Trigonal Be5STe4 from first principles

This crystal was built from Zn5STe4 (R3m; itself made from Zn5SSe4 by substitution) by replacing Zn by Be.

Structure relaxed by HSE06 in our DFT code. Also run on that structure: MS1 (VASP). Relaxed separately: r2SCAN (our DFT code) and the machine-learned potential MACE-MPA-0.

Computing times, on virtual CPUs of a shared Intel Xeon server
Method | k-points | One run
HSE06 (our DFT code) | 4×4×4 | 96 s on 2 CPUs
r2SCAN (our DFT code) | 7×7×7 | 2 min on 1 CPU
MS1 (VASP) | 7×7×7 | not given
SCAN (VASP) | 7×7×7 | not given
r2SCAN0 (VASP) | 4×4×4 | not given
MACE-MPA-0 | n/a | under 1 s on 1 CPU
One run is the wall time to compute the 10-atom cell from scratch, at fixed geometry with those k-points, plus any analysis of its bands, orbitals and charges, which differs between methods. Semilocal runs correct the energies, forces and stresses of HSE06 (our DFT code) for a coarse k-mesh, and a single run's time leaves them out.

Spin-orbit coupling is left out of the properties listed below, though the crystal holds Te. The formation energy's elemental references include the S8 molecule. MS1 is a meta-GGA “made simple”, with one fitted parameter. MS1 typically makes a semiconductor's gap 0.6 eV too narrow. The HSE06 k-mesh is coarse, which can put its gap about 0.05 eV off.

The crystal is trigonal (R3m). Its primitive cell in extended XYZ format, in Å:
10
Lattice="1.943 0 3.3653 1.943 0 -3.3653 -1.943 15.8129 1.1218" pbc="T T T"
S 0 2.351 0
Be 0 0.261 0
Be 1.943 2.924 -1.122
Be 1.943 6.209 1.122
Be 0 9.488 0
Be 0 12.767 2.244
Te 1.943 5.361 -1.122
Te 1.943 8.638 1.122
Te 0 11.917 0
Te 0 15.193 2.244

Band gap (eV): HSE06 gives 2.40, r2SCAN gives 2.09, MS1 gives 2.15
Formation energy (eV/atom): HSE06 gives −0.569, r2SCAN gives −0.549, MACE-MPA-0 gives −0.442
Volume per atom (Å³): HSE06 gives 20.68, r2SCAN gives 20.97, MACE-MPA-0 gives 21.49
Bulk modulus (GPa): MACE-MPA-0 gives 62
Harmonic-mean electron mass (m_e): r2SCAN gives 0.386, MS1 gives 0.383
Harmonic-mean hole mass (m_e): r2SCAN gives 0.33, MS1 gives 0.33
Highest TO phonon at Γ (cm⁻¹): HSE06 gives 599, r2SCAN gives 586, MACE-MPA-0 gives 548

In HSE06 the gap is indirect. r2SCAN0 typically makes a semiconductor's gap 0.7 eV too wide. The hybrid r2SCAN0 in the program VASP disagrees on the band gap, giving 3.30 eV.

At 0 K, HSE06 finds no imaginary vibration at the zone centre.